Relaxed structures from a DFT study of As on Nb's site in LiNbO3 (R3c)

They can include metastable forms and reference structures, such as a clean host or a free molecule. Learned potentials proposed many of the starting structures, and made any amorphous part.

A periodic cell (AsLi38Nb37O114, charge -2), relaxed in r2SCAN:
190
Lattice="7.7065 10.3818 4.6279 12.8441 -1.4831 -4.6279 -5.1376 11.8649 -4.6279" pbc="T T T"
Li 7.704 10.38 -9.009
O 8.55 8.842 -7.809
O 5.952 10.421 -7.809
O 8.617 11.88 -7.809
Li 5.197 8.893 -6.91
Li 10.248 8.953 -6.908
Li 7.67 13.295 -6.908
Nb 10.258 5.946 -6.236
Nb 2.59 10.388 -6.236
Nb 10.271 14.807 -6.236
As 7.706 10.381 -6.031
O 12.171 3.022 -5.359
O 6.821 5.76 -5.351
O 11.942 5.753 -5.36
O 1.58 9.027 -5.359
O -0.898 10.195 -5.359
O 12.152 11.924 -5.35
O 4.148 13.459 -5.35
O 9.598 16.364 -5.359
O 11.848 17.927 -5.358
O 9.287 4.566 -5.348
O 4.469 7.487 -5.341
O 9.582 7.466 -5.331
O 11.832 9.024 -5.341
O 4.244 10.215 -5.331
O 1.88 11.92 -5.348
O 9.294 13.462 -5.331
O 6.82 14.632 -5.342
O 11.952 14.658 -5.349
O 6.753 9.037 -5.211
O 9.347 10.228 -5.212
O 7.018 11.879 -5.211
Li 10.287 2.958 -4.611
Li 2.588 7.441 -4.607
Li 7.704 7.421 -4.605
Li 12.811 7.419 -4.608
Li -0.013 11.858 -4.611
Li 5.143 11.863 -4.605
Li 10.272 11.858 -4.605
Li 7.719 16.282 -4.607
Li 12.845 16.327 -4.611
Nb 10.25 -0.023 -3.927
Nb 7.715 4.448 -3.918
Nb 12.853 4.451 -3.93
Nb -0.004 8.888 -3.93
Nb 5.187 8.913 -3.903
Nb 10.236 8.933 -3.903
Nb 2.563 13.339 -3.919
Nb 7.694 13.296 -3.902
Nb -2.577 13.379 -3.928
Nb 12.839 13.355 -3.919
Nb 10.268 17.803 -3.929
Nb 15.444 17.787 -3.927
O 8.543 -0.164 -3.053
O 3.581 3.094 -3.058
O 16.08 10.452 -3.059
O 13.827 11.985 -3.05
O -1.846 14.929 -3.054
O 3.258 14.88 -3.051
O 16.421 16.379 -3.053
O 3.458 17.598 -3.059
O 5.838 1.542 -3.043
O 10.952 1.534 -3.021
O 8.694 3.084 -3.04
O 13.842 3.094 -3.038
O 6.035 4.279 -3.05
O 11.177 4.264 -3.046
O 3.262 5.989 -3.034
O 8.389 5.99 -3.03
O 13.531 5.991 -3.049
O 0.992 7.532 -3.048
O 6.115 7.521 -2.989
O 11.276 7.537 -3.039
O -1.673 8.712 -3.038
O 3.458 8.712 -3.039
O 8.597 8.71 -2.983
O 13.732 8.729 -3.034
O 0.673 10.435 -3.046
O 5.813 10.445 -2.983
O 10.979 10.433 -2.99
O -1.578 11.995 -3.021
O 3.562 11.986 -3.03
O 8.709 11.989 -2.983
O 0.893 13.175 -3.04
O 6.025 13.19 -2.989
O 11.168 13.169 -3.03
O 16.296 13.183 -3.043
O 8.385 14.895 -3.039
O 13.532 14.885 -3.04
O 0.986 16.419 -3.043
O 6.125 16.426 -3.034
O 11.269 16.446 -3.046
O 8.595 17.621 -3.048
O 13.745 17.615 -3.021
O 10.95 19.338 -3.038
Li 7.708 1.484 -2.301
Li 0.008 5.934 -2.296
Li 5.134 5.925 -2.287
Li 10.28 5.925 -2.31
Li 15.407 5.937 -2.296
Li 2.56 10.38 -2.31
Li 7.706 10.381 -2.268
Li 12.852 10.381 -2.287
Li 0 14.828 -2.302
Li 5.133 14.837 -2.287
Li 10.278 14.838 -2.31
Li 15.411 14.831 -2.301
Li 7.704 19.271 -2.296
Nb 10.295 2.939 -1.611
Nb 0.014 2.956 -1.598
Nb 5.148 2.97 -1.607
Nb 2.583 7.438 -1.615
Nb 7.7 7.403 -1.58
Nb 12.816 7.415 -1.615
Nb 17.982 7.431 -1.598
Nb -0.033 11.86 -1.611
Nb 5.131 11.875 -1.58
Nb 10.289 11.863 -1.58
Nb 15.403 11.869 -1.607
Nb 2.569 16.302 -1.607
Nb 7.72 16.289 -1.615
Nb 12.857 16.343 -1.61
Nb 5.123 20.754 -1.598
O 4.177 1.598 -0.763
O 1.73 2.822 -0.803
O 17.242 8.985 -0.803
O 17.078 11.716 -0.764
O 1.866 17.83 -0.764
O 4.148 19.336 -0.803
O 1.9 0.054 -0.733
O 6.828 2.793 -0.732
O 4.459 4.517 -0.734
O 9.606 4.497 -0.739
O 6.723 6.032 -0.707
O 11.857 6.036 -0.728
O 1.578 6.064 -0.738
O 4.246 7.238 -0.72
O 9.386 7.231 -0.719
O 14.51 7.232 -0.739
O 1.869 8.96 -0.728
O 7.02 8.952 -0.706
O 12.159 8.956 -0.719
O 4.14 10.502 -0.718
O 9.288 10.501 -0.706
O 14.409 10.5 -0.734
O 19.554 10.515 -0.733
O 1.661 11.678 -0.74
O 6.812 11.691 -0.707
O 11.965 11.703 -0.707
O 4.433 13.408 -0.707
O 9.596 13.41 -0.718
O 14.719 13.414 -0.731
O 1.574 14.937 -0.732
O 6.715 14.949 -0.72
O 11.853 14.968 -0.739
O 4.252 16.126 -0.735
O 9.394 16.148 -0.728
O 7.032 17.847 -0.738
O 1.667 20.575 -0.733
Li 7.725 4.437 0.014
Li 2.581 4.465 -0.002
Li 5.128 8.898 0.028
Li 10.28 8.889 0.028
Li 15.392 8.899 -0.002
Li 2.549 13.337 0.014
Li 7.711 13.355 0.028
Li 12.845 13.369 0.014
Li 5.146 17.778 -0.002
Nb 5.134 5.928 0.722
Nb 10.279 5.918 0.706
Nb 2.555 10.384 0.706
Nb 7.706 10.381 0.723
Nb 12.848 10.38 0.722
Nb 5.135 14.835 0.722
Nb 10.284 14.84 0.706
O 3.461 5.772 1.591
O 5.82 7.476 1.583
O 10.965 7.467 1.568
O 3.554 9.017 1.568
O 8.695 9.01 1.585
O 13.821 9.009 1.591
O 6.025 10.211 1.585
O 11.166 10.2 1.583
O 8.4 11.923 1.585
O 6.134 13.468 1.583
O 8.601 14.66 1.568
O 5.837 16.363 1.591
Li 7.706 7.395 2.328
Li 5.121 11.874 2.328
Li 10.293 11.874 2.328

A periodic cell (AsLi38Nb37O114, charge -1, atomic moments summing to 0.9 μB), relaxed in r2SCAN:
190
Lattice="7.7065 10.3818 4.6279 12.8441 -1.4831 -4.6279 -5.1376 11.8649 -4.6279" pbc="T T T"
Li 7.702 10.38 -9.11
O 8.424 8.919 -7.675
O 6.081 10.492 -7.678
O 8.615 11.738 -7.673
Li 5.193 8.907 -6.912
Li 10.239 8.944 -6.908
Li 7.685 13.294 -6.908
Nb 10.27 5.935 -6.236
Nb 2.573 10.386 -6.236
Nb 10.276 14.825 -6.236
As 7.706 10.382 -6.106
O 12.163 3.025 -5.359
O 9.288 4.565 -5.357
O 6.82 5.759 -5.358
O 11.951 5.754 -5.359
O 4.479 7.486 -5.354
O 1.575 9.019 -5.361
O 11.828 9.035 -5.353
O -0.894 10.202 -5.357
O 1.878 11.92 -5.356
O 12.154 11.927 -5.36
O 4.145 13.461 -5.36
O 6.812 14.625 -5.353
O 11.952 14.661 -5.355
O 9.592 16.373 -5.361
O 11.849 17.92 -5.359
O 9.586 7.462 -5.342
O 6.758 9.075 -5.335
O 4.237 10.215 -5.341
O 9.313 10.214 -5.335
O 7.048 11.857 -5.334
O 9.296 13.47 -5.341
Li 10.278 2.959 -4.612
Li 2.584 7.425 -4.618
Li 7.702 7.443 -4.644
Li 12.829 7.425 -4.617
Li 10.257 11.849 -4.645
Li -0.008 11.868 -4.612
Li 5.162 11.857 -4.647
Li 7.707 16.297 -4.618
Li 12.85 16.321 -4.612
Nb 10.284 -0.019 -3.901
Nb 12.846 4.447 -3.919
Nb 7.709 4.452 -3.92
Nb -0.003 8.899 -3.919
Nb 5.167 8.923 -3.928
Nb 10.24 8.913 -3.927
Nb 2.57 13.345 -3.92
Nb 7.712 13.31 -3.928
Nb 12.841 13.349 -3.92
Nb -2.592 13.35 -3.901
Nb 10.277 17.8 -3.92
Nb 15.426 17.816 -3.901
O 8.582 -0.177 -3.045
O 5.825 1.542 -3.047
O 10.958 1.546 -3.039
O 3.565 3.09 -3.048
O 8.696 3.086 -3.043
O 13.83 3.084 -3.036
O 6.031 4.275 -3.049
O 11.17 4.274 -3.041
O 3.258 5.994 -3.045
O 8.392 5.99 -3.037
O 13.525 5.994 -3.046
O 0.997 7.537 -3.046
O 6.138 7.54 -3.047
O 11.256 7.553 -3.043
O -1.676 8.727 -3.037
O 3.481 8.721 -3.044
O 8.592 8.724 -3.015
O 13.73 8.722 -3.046
O 0.686 10.435 -3.04
O 5.829 10.442 -3.014
O 10.952 10.445 -3.046
O 16.093 10.441 -3.047
O -1.57 11.985 -3.039
O 3.56 11.984 -3.037
O 8.698 11.978 -3.014
O 13.832 11.984 -3.048
O 0.893 13.172 -3.044
O 6.028 13.16 -3.047
O 11.167 13.17 -3.038
O 16.303 13.171 -3.048
O -1.874 14.902 -3.045
O 3.256 14.885 -3.048
O 8.381 14.87 -3.043
O 13.53 14.886 -3.043
O 0.992 16.432 -3.047
O 6.13 16.428 -3.045
O 11.263 16.435 -3.04
O 16.412 16.42 -3.044
O 3.461 17.614 -3.048
O 8.596 17.613 -3.047
O 13.732 17.614 -3.04
O 10.964 19.333 -3.036
Li 7.706 1.482 -2.303
Li 0.005 5.933 -2.3
Li 5.142 5.936 -2.305
Li 10.277 5.937 -2.304
Li 15.41 5.936 -2.3
Li 2.572 10.378 -2.303
Li 7.707 10.381 -2.284
Li 12.839 10.383 -2.305
Li 0 14.832 -2.303
Li 5.14 14.826 -2.305
Li 10.271 14.831 -2.304
Li 15.415 14.831 -2.303
Li 7.705 19.276 -2.3
Nb 0 2.959 -1.597
Nb 5.136 2.963 -1.601
Nb 10.28 2.955 -1.611
Nb 2.575 7.422 -1.611
Nb 7.702 7.413 -1.602
Nb 12.835 7.419 -1.611
Nb 17.988 7.419 -1.597
Nb -0.013 11.867 -1.612
Nb 5.137 11.87 -1.602
Nb 10.279 11.864 -1.602
Nb 15.416 11.866 -1.601
Nb 2.567 16.318 -1.601
Nb 7.708 16.305 -1.611
Nb 12.852 16.325 -1.612
Nb 5.131 20.768 -1.596
O 1.882 0.056 -0.718
O 4.151 1.605 -0.742
O 1.682 2.796 -0.736
O 6.819 2.789 -0.731
O 4.454 4.513 -0.733
O 9.598 4.503 -0.733
O 6.712 6.048 -0.729
O 11.853 6.049 -0.732
O 1.581 6.056 -0.731
O 4.25 7.242 -0.729
O 9.382 7.235 -0.726
O 14.514 7.241 -0.729
O 1.881 8.957 -0.732
O 7.021 8.955 -0.719
O 12.154 8.96 -0.73
O 17.288 8.959 -0.737
O 4.142 10.505 -0.727
O 9.285 10.502 -0.718
O 14.415 10.5 -0.732
O 19.56 10.501 -0.72
O 1.668 11.684 -0.731
O 6.812 11.69 -0.717
O 11.956 11.69 -0.727
O 17.085 11.693 -0.74
O 4.449 13.41 -0.729
O 9.595 13.408 -0.728
O 14.727 13.411 -0.733
O 1.573 14.948 -0.733
O 6.714 14.945 -0.73
O 11.852 14.961 -0.733
O 4.249 16.134 -0.731
O 9.385 16.14 -0.731
O 1.883 17.849 -0.741
O 7.023 17.849 -0.731
O 4.148 19.392 -0.737
O 1.675 20.589 -0.718
Li 7.711 4.446 0.011
Li 2.574 4.451 0.013
Li 5.136 8.903 0.018
Li 10.274 8.896 0.019
Li 15.411 8.903 0.013
Li 2.563 13.347 0.01
Li 7.711 13.349 0.019
Li 12.846 13.355 0.011
Li 5.136 17.794 0.013
Nb 5.137 5.932 0.711
Nb 10.277 5.929 0.708
Nb 2.564 10.383 0.707
Nb 7.706 10.382 0.716
Nb 12.845 10.382 0.711
Nb 5.138 14.832 0.711
Nb 10.278 14.835 0.707
O 3.458 5.761 1.582
O 5.824 7.474 1.586
O 10.959 7.471 1.584
O 3.56 9.021 1.584
O 8.697 9.016 1.59
O 13.831 9.014 1.583
O 6.028 10.206 1.589
O 11.166 10.204 1.586
O 8.395 11.923 1.589
O 6.13 13.467 1.586
O 8.601 14.653 1.583
O 5.829 16.37 1.583
Li 7.707 7.41 2.334
Li 5.133 11.867 2.334
Li 10.281 11.869 2.334

A periodic cell (AsLi38Nb37O114, charge +1, atomic moments summing to 0.8 μB), relaxed in r2SCAN:
190
Lattice="7.7065 10.3818 4.6279 12.8441 -1.4831 -4.6279 -5.1376 11.8649 -4.6279" pbc="T T T"
O 8.344 8.993 -7.609
O 6.237 10.509 -7.575
O 8.555 11.568 -7.566
Li 7.752 13.357 -6.963
Li 5.165 8.901 -6.903
Li 10.271 8.893 -6.934
As 7.724 10.253 -6.424
Nb 10.281 5.919 -6.24
Nb 2.558 10.374 -6.236
Nb 10.276 14.842 -6.239
O 6.764 9.085 -5.474
O 12.153 3.025 -5.365
O 9.29 4.562 -5.365
O 6.827 5.738 -5.37
O 11.953 5.763 -5.361
O 4.501 7.482 -5.39
O 9.578 7.465 -5.378
O 1.574 9.012 -5.361
O 11.792 9.061 -5.396
O -0.888 10.213 -5.364
O 4.235 10.21 -5.365
O 9.203 10.2 -5.438
O 7.062 11.69 -5.416
O 1.876 11.921 -5.367
O 12.148 11.936 -5.371
O 4.136 13.451 -5.369
O 9.262 13.464 -5.382
O 6.81 14.546 -5.398
O 11.947 14.654 -5.369
O 9.576 16.367 -5.357
O 11.847 17.906 -5.364
Li 7.697 7.455 -4.683
Li 10.211 11.831 -4.707
Li 10.274 2.959 -4.629
Li 2.598 7.419 -4.627
Li 12.835 7.442 -4.638
Li 5.129 11.837 -4.625
Li -0.007 11.874 -4.627
Li 7.686 16.318 -4.642
Li 12.836 16.301 -4.629
Nb 5.18 8.92 -3.971
Nb 10.222 8.901 -3.966
Nb 10.3 -0.013 -3.912
Nb 7.702 4.453 -3.923
Nb 12.843 4.452 -3.93
Nb 0 8.913 -3.913
Nb -2.604 13.314 -3.901
Nb 2.563 13.341 -3.928
Nb 12.832 13.336 -3.922
Nb 7.745 13.394 -3.92
Nb 10.277 17.796 -3.917
Nb 15.387 17.766 -3.946
O 8.716 3.067 -3.059
O 13.84 3.093 -3.059
O 3.254 5.987 -3.059
O 1.002 7.55 -3.051
O 6.168 7.54 -3.104
O 11.238 7.577 -3.066
O 3.521 8.713 -3.067
O 13.73 8.72 -3.064
O 5.837 10.453 -3.064
O 10.91 10.466 -3.117
O -1.591 11.972 -3.06
O 8.675 11.982 -3.066
O 6.039 13.148 -3.105
O 0.876 13.172 -3.056
O 13.53 14.891 -3.061
O 6.149 16.429 -3.066
O 16.399 16.447 -3.051
O 13.736 17.62 -3.064
O 8.634 -0.192 -3.039
O 5.805 1.535 -3.049
O 10.993 1.509 -3.043
O 3.552 3.078 -3.04
O 6.035 4.26 -3.046
O 11.175 4.26 -3.037
O 8.405 5.967 -3.038
O 13.515 5.997 -3.05
O -1.677 8.726 -3.047
O 8.581 8.72 -3.044
O 0.689 10.449 -3.04
O 16.107 10.431 -3.041
O 3.547 11.986 -3.045
O 13.837 11.986 -3.042
O 11.161 13.189 -3.048
O 16.315 13.158 -3.046
O -1.928 14.855 -3.033
O 3.248 14.889 -3.049
O 8.412 14.89 -3.039
O 0.993 16.437 -3.048
O 11.268 16.431 -3.044
O 3.465 17.622 -3.045
O 8.6 17.619 -3.039
O 10.966 19.332 -3.045
Li 7.695 1.474 -2.316
Li 0.007 5.936 -2.313
Li 5.145 5.939 -2.333
Li 10.284 5.942 -2.314
Li 15.406 5.931 -2.31
Li 2.589 10.369 -2.318
Li 7.704 10.381 -2.327
Li 12.818 10.378 -2.34
Li -0.013 14.834 -2.313
Li 5.149 14.824 -2.333
Li 10.287 14.836 -2.287
Li 15.415 14.816 -2.308
Li 7.708 19.288 -2.31
Nb -0.014 2.961 -1.61
Nb 5.122 2.951 -1.601
Nb 10.244 2.955 -1.626
Nb 2.582 7.415 -1.622
Nb 7.699 7.417 -1.62
Nb 12.841 7.423 -1.619
Nb 17.988 7.395 -1.613
Nb 15.423 11.85 -1.604
Nb 0.007 11.881 -1.612
Nb 5.151 11.867 -1.624
Nb 10.268 11.854 -1.632
Nb 2.575 16.299 -1.616
Nb 7.699 16.342 -1.593
Nb 12.85 16.292 -1.616
Nb 5.142 20.769 -1.61
O 11.839 6.06 -0.751
O 1.902 8.966 -0.75
O 11.946 11.673 -0.758
O 4.468 13.421 -0.757
O 1.867 0.057 -0.727
O 4.113 1.608 -0.705
O 1.636 2.766 -0.686
O 6.806 2.782 -0.738
O 4.443 4.495 -0.728
O 9.606 4.48 -0.718
O 6.7 6.049 -0.749
O 1.581 6.062 -0.738
O 4.254 7.237 -0.737
O 9.375 7.221 -0.735
O 14.51 7.238 -0.732
O 17.333 8.924 -0.684
O 7.018 8.952 -0.735
O 12.149 8.962 -0.744
O 4.149 10.516 -0.738
O 9.278 10.499 -0.745
O 14.427 10.494 -0.731
O 19.559 10.481 -0.731
O 17.099 11.649 -0.699
O 1.662 11.693 -0.72
O 6.818 11.69 -0.737
O 9.596 13.403 -0.744
O 14.741 13.389 -0.732
O 11.856 14.95 -0.728
O 1.578 14.955 -0.734
O 6.72 14.954 -0.74
O 4.243 16.146 -0.733
O 9.379 16.139 -0.73
O 1.895 17.863 -0.722
O 7.007 17.868 -0.725
O 4.15 19.425 -0.703
O 1.688 20.584 -0.736
Li 2.557 4.439 0.007
Li 7.698 4.448 0.001
Li 5.138 8.904 -0.005
Li 10.263 8.896 -0.009
Li 15.42 8.891 0.011
Li 7.712 13.344 -0.002
Li 12.846 13.334 0.005
Li 2.579 13.352 0.007
Li 5.133 17.806 0.015
Nb 5.138 5.928 0.694
Nb 10.278 5.939 0.706
Nb 2.574 10.377 0.702
Nb 7.706 10.379 0.701
Nb 12.836 10.376 0.695
Nb 5.141 14.825 0.695
Nb 10.268 14.82 0.705
O 3.459 5.741 1.582
O 5.822 7.464 1.585
O 10.96 7.473 1.589
O 3.563 9.019 1.59
O 8.704 9.018 1.577
O 13.843 9.021 1.573
O 6.03 10.195 1.583
O 11.165 10.205 1.584
O 8.387 11.92 1.583
O 6.126 13.463 1.582
O 8.597 14.644 1.592
O 5.818 16.375 1.575
Li 7.712 7.419 2.306
Li 5.146 11.851 2.321
Li 10.265 11.86 2.327
Li 7.703 10.37 4.588

A periodic cell (AsLi38Nb37O114, charge +3, atomic moments summing to 0.9 μB), relaxed in r2SCAN:
190
Lattice="7.7065 10.3818 4.6279 12.8441 -1.4831 -4.6279 -5.1376 11.8649 -4.6279" pbc="T T T"
O 8.457 8.896 -7.678
O 6.058 10.406 -7.739
O 8.435 11.471 -7.646
Li 10.353 8.786 -7.042
Li 7.733 13.344 -6.978
Li 5.039 8.837 -6.938
As 7.492 10.054 -6.878
Nb 2.549 10.388 -6.258
Nb 10.277 5.947 -6.24
Nb 10.246 14.846 -6.233
O 6.738 9.051 -5.643
O 12.14 3.051 -5.358
O 9.275 4.609 -5.358
O 6.82 5.757 -5.357
O 4.476 7.499 -5.399
O 9.595 7.582 -5.408
O 11.726 9.089 -5.364
O -0.891 10.224 -5.355
O 4.23 10.235 -5.386
O 1.859 11.932 -5.361
O 12.127 11.942 -5.358
O 4.121 13.451 -5.359
O 11.94 14.635 -5.372
O 9.573 16.382 -5.35
O 11.839 17.903 -5.36
O 11.933 5.788 -5.338
O 1.581 9.034 -5.35
O 8.194 10.964 -5.321
O 9.248 13.496 -5.316
O 6.807 14.563 -5.341
O 7.175 11.833 -5.2
Li 7.7 7.504 -4.732
Li 10.258 3.05 -4.642
Li 2.595 7.426 -4.626
Li 12.909 7.412 -4.649
Li -0.024 11.865 -4.631
Li 12.777 16.29 -4.648
Li 7.689 16.36 -4.619
Li 5.013 11.857 -4.541
Li 10.304 12.025 -4.487
Nb 15.336 17.615 -4.066
Nb 10.184 0.113 -4.033
Nb 5.145 8.941 -3.986
Nb 7.696 4.465 -3.906
Nb 12.837 4.457 -3.914
Nb 10.337 8.757 -3.856
Nb 0.023 8.912 -3.921
Nb -2.622 13.287 -3.933
Nb 2.516 13.321 -3.947
Nb 12.842 13.374 -3.938
Nb 10.274 17.786 -3.9
Nb 7.745 13.502 -3.812
O 6.187 7.588 -3.151
O 8.588 -0.169 -3.067
O 8.717 3.082 -3.054
O -1.662 8.691 -3.06
O 3.522 8.731 -3.066
O 13.703 8.694 -3.074
O 8.593 8.751 -3.117
O 5.83 10.494 -3.112
O 10.864 10.454 -3.143
O 3.54 11.998 -3.053
O 13.83 11.982 -3.051
O 6.033 13.201 -3.058
O 16.3 13.173 -3.058
O 3.25 14.877 -3.064
O 13.538 14.896 -3.053
O 0.991 16.424 -3.076
O 16.399 16.435 -3.052
O 3.459 17.614 -3.055
O 13.733 17.613 -3.077
O 5.79 1.539 -3.046
O 10.988 1.475 -3.003
O 3.545 3.08 -3.03
O 13.821 3.086 -3.034
O 11.173 4.242 -3.027
O 6.032 4.267 -3.024
O 3.269 6 -3.045
O 8.413 5.98 -3.037
O 13.532 5.99 -3.033
O 11.251 7.441 -2.98
O 1.013 7.553 -3.047
O 16.091 10.436 -3.05
O 0.656 10.459 -3.024
O -1.656 11.959 -3.014
O 8.697 12.068 -2.999
O 0.844 13.173 -3.046
O 11.185 13.181 -3.04
O -2.004 14.818 -3.012
O 8.478 14.994 -2.987
O 6.151 16.443 -3.044
O 11.278 16.428 -3.044
O 8.603 17.657 -3.018
O 10.94 19.345 -3.039
Li 7.713 10.403 -2.361
Li 7.671 1.504 -2.323
Li 15.424 5.913 -2.314
Li -0.001 5.955 -2.309
Li 5.156 5.967 -2.34
Li 2.57 10.375 -2.304
Li 12.798 10.368 -2.346
Li -0.061 14.847 -2.332
Li 5.157 14.84 -2.31
Li 15.427 14.823 -2.281
Li 10.325 14.851 -2.25
Li 7.702 19.298 -2.316
Li 10.263 5.864 -2.239
Nb 2.592 16.221 -1.683
Nb 10.255 2.941 -1.604
Nb -0.027 3 -1.622
Nb 5.098 2.956 -1.599
Nb 2.576 7.404 -1.613
Nb 7.703 7.432 -1.644
Nb 12.896 7.401 -1.57
Nb 17.958 7.4 -1.614
Nb -0.012 11.899 -1.6
Nb 5.142 11.875 -1.614
Nb 10.265 11.863 -1.6
Nb 15.34 11.87 -1.648
Nb 12.855 16.31 -1.603
Nb 7.712 16.368 -1.562
Nb 5.151 20.737 -1.625
O 1.874 0.056 -0.777
O 6.692 6.079 -0.775
O 1.906 8.975 -0.764
O 7.02 8.973 -0.77
O 12.162 8.953 -0.755
O 19.511 10.515 -0.776
O 11.963 11.667 -0.771
O 4.463 13.424 -0.751
O 1.843 17.81 -0.768
O 1.674 20.562 -0.753
O 4.09 1.607 -0.672
O 1.6 2.766 -0.67
O 6.79 2.777 -0.738
O 4.427 4.49 -0.722
O 9.613 4.485 -0.719
O 1.573 6.068 -0.724
O 11.867 6.054 -0.713
O 4.25 7.242 -0.74
O 9.369 7.23 -0.745
O 14.553 7.249 -0.709
O 17.293 8.944 -0.73
O 4.136 10.528 -0.738
O 9.291 10.497 -0.74
O 14.431 10.5 -0.731
O 1.631 11.694 -0.708
O 6.813 11.701 -0.746
O 17.08 11.724 -0.727
O 9.61 13.412 -0.716
O 14.732 13.409 -0.734
O 1.575 14.934 -0.745
O 6.722 14.984 -0.724
O 11.857 14.964 -0.72
O 4.235 16.147 -0.747
O 9.383 16.168 -0.686
O 7.01 17.901 -0.724
O 4.148 19.394 -0.729
Li 2.539 4.431 0.024
Li 7.687 4.464 -0.049
Li 5.141 8.9 -0.016
Li 10.269 8.889 -0.004
Li 15.413 8.891 0.019
Li 2.585 13.338 0
Li 12.839 13.34 0.012
Li 7.701 13.358 0.006
Li 5.16 17.81 0.016
Nb 5.129 5.93 0.692
Nb 10.275 5.93 0.708
Nb 2.563 10.372 0.707
Nb 7.701 10.38 0.684
Nb 12.826 10.383 0.695
Nb 5.127 14.849 0.702
Nb 10.276 14.839 0.719
O 3.455 5.721 1.583
O 5.807 7.463 1.575
O 10.958 7.481 1.571
O 3.548 9.011 1.578
O 8.69 9.028 1.577
O 13.83 9.023 1.574
O 6.033 10.187 1.575
O 11.159 10.201 1.568
O 8.364 11.919 1.587
O 6.118 13.485 1.565
O 8.6 14.661 1.597
O 5.806 16.388 1.603
Li 7.695 7.422 2.215
Li 5.152 11.855 2.243
Li 10.24 11.838 2.307
Li 7.681 10.395 4.123

A periodic cell (AsLi16Nb15O48, charge +3, atomic moments summing to 0.9 μB), relaxed in r2SCAN:
80
Lattice="-5.1376 -8.8986 0 -10.2753 0 0 -5.1376 -2.9662 -9.2559" pbc="T T T"
Li -7.696 -7.37 -9.161
Nb -17.868 -10.349 -8.601
Nb -10.304 -5.95 -8.562
Nb -12.81 -10.404 -8.525
Nb -15.422 -5.889 -8.491
O -14.495 -10.562 -7.688
O -9.383 -10.506 -7.656
O -12.157 -8.829 -7.701
O -11.962 -6.113 -7.681
O -9.629 -4.373 -7.699
O -17.302 -8.847 -7.638
O -9.273 -7.269 -7.64
O -14.442 -7.243 -7.618
O -6.815 -6.073 -7.604
O -11.923 -2.884 -7.64
O -14.862 -4.262 -7.485
O -6.592 -2.798 -7.495
Li -7.764 -4.412 -7.195
Li -15.402 -8.87 -6.891
Li -10.259 -8.83 -6.933
Li -12.927 -4.499 -6.882
As -4.941 -2.715 -6.525
Nb -12.816 -7.455 -6.267
Nb -10.404 -2.968 -6.331
Nb -7.73 -7.39 -6.195
O -10.872 -10.511 -5.429
O -16.096 -10.332 -5.369
O -11.154 -7.693 -5.378
O -13.417 -5.866 -5.372
O -13.894 -3.135 -5.449
O -8.59 -3.064 -5.435
O -8.696 -8.779 -5.34
O -13.856 -8.739 -5.34
O -16.334 -7.64 -5.35
O -8.414 -5.82 -5.301
O -11.257 -4.3 -5.328
Li -12.744 -10.326 -4.767
Li -15.075 -6.338 -4.706
Li -10.384 -6.024 -4.623
Li -2.621 -1.528 -4.647
O -6.247 -5.271 -4.182
Nb -8.078 -4.215 -4.013
Nb -15.456 -8.973 -3.897
Nb -10.25 -8.94 -3.927
Nb -12.888 -4.454 -3.929
O -11.966 -9.165 -3.121
O -12.196 -2.886 -3.084
O -6.838 -9.081 -3.019
O -14.786 -7.357 -3.042
O -9.654 -7.371 -3.026
O -11.912 -5.784 -2.99
O -6.818 -5.763 -3.032
O -4.251 -4.647 -2.996
O -9.563 -4.547 -2.971
O -7.074 -2.963 -3.048
O -9.327 -1.406 -3.005
O -4.156 -1.372 -2.988
Li -12.844 -7.491 -2.481
Li -5.195 -2.992 -2.349
Li -7.815 -7.562 -2.214
Li -10.372 -2.908 -2.196
Nb -10.291 -5.915 -1.564
Nb -7.71 -1.471 -1.602
Nb -2.589 -1.544 -1.605
Nb -5.035 -5.963 -1.543
O -6.028 -1.684 -0.752
O -8.32 -8.871 -0.67
O -13.518 -8.813 -0.746
O -11.247 -7.341 -0.687
O -6.125 -7.29 -0.734
O -8.602 -6.141 -0.744
O -5.825 -4.427 -0.745
O -3.553 -2.877 -0.698
O -11.173 -1.699 -0.706
O -13.691 -6.081 -0.646
O -10.944 -4.41 -0.607
O -8.709 -2.782 -0.636
Li -15.411 -8.925 -0.2
Li -5.055 -0.068 -0.081
Li -7.713 -4.445 -0.028
